Computed properties of Sn2Ag3AuIn2Bi2 (P3m1)

Sn2Ag3AuIn2Bi2 was built from PdAu2InBi (P3m1; itself made from Au3In2 by substitution) by replacing Pd by Sn, then replacing 75% of the Au by Ag in an ordered pattern.

The geometry is from r2SCAN (our DFT code, 500 eV cutoff) under symmetry constraints. Values from PBEsol (our DFT code) and the machine-learned potential PET-MAD-S 1.6 follow a separate relaxation.

Computing times, on virtual CPUs of a shared AMD EPYC server
Method | k-points | One run
r2SCAN (our DFT code) | 7×7×2 | 87 s on 1 CPU
r2SCAN (VASP) | 7×7×2 | not given
PBEsol (our DFT code) | 7×7×2 | 52 s on 1 CPU
r2SCAN+D3(BJ)-ATM (our DFT code) | 7×7×2 | 61 s on 1 CPU
HSE06 (our DFT code) | 7×7×2 | 2.5 min on 6 CPUs
PET-MAD-S 1.6 | n/a | under 1 s on 1 CPU
One run is the wall time to compute the 10-atom cell from scratch, at fixed geometry with those k-points, plus any analysis of its bands, orbitals and charges, which differs between methods.

A machine-learned potential finds that this structure, once disturbed, distorts and gains at least 69 meV per atom. The density of states is a broadened average over interpolated bands, and can be 20% or more from the value at the Fermi level itself.

The crystal is trigonal (P3m1). Its primitive cell in POSCAR format:
Sn2Ag3AuIn2Bi2
1.0
4.6551 0 0
-2.3276 4.0314 0
0 0 15.2868
Sn In Ag Au Bi
2 2 3 1 2
Direct
0 0 0.1795
0.6667 0.3333 0.4366
0 0 0.6663
0.6667 0.3333 0.7961
0 0 0.3584
0.6667 0.3333 0.1233
0.6667 0.3333 0.6135
0.3333 0.6667 0.3953
0.3333 0.6667 0.0491
0 0 0.882

Formation energy (eV/atom): r2SCAN gives 0.119, PBEsol gives 0.122, PET-MAD-S 1.6 gives 0.129
Volume per atom (Å³): r2SCAN gives 28.69, PBEsol gives 27.69, PET-MAD-S 1.6 gives 28.39
Density of states within 0.4 eV of E_F (states/eV per atom): r2SCAN gives 0.38, PBEsol gives 0.42

It has no band gap in r2SCAN. It has none in HSE06 either.

At 0 K, PET-MAD-S 1.6 finds a vibration that is very soft or unstable. In r2SCAN it is unstable against its elements.